Relaxed structures: In4PAs3

In In4PAs3, every In atom was replaced by Al or Ga. Each began in the structure of In4PAs3, and the atoms and the lattice relaxed within its symmetry.

Ga4PAs3 (I-42m), held on the lattice of In4PAs3, relaxed in PBE (Quantum ESPRESSO):
{"group": "I-42m", "cell": {"a": 6.131, "c": 12.257}, "sites": [["As", "2b", 0, 0, 0.5], ["As", "4d", 0, 0.5, 0.25], ["Ga", "8i", 0.2435, 0.2435, 0.8772], ["P", "2a", 0, 0, 0]]}
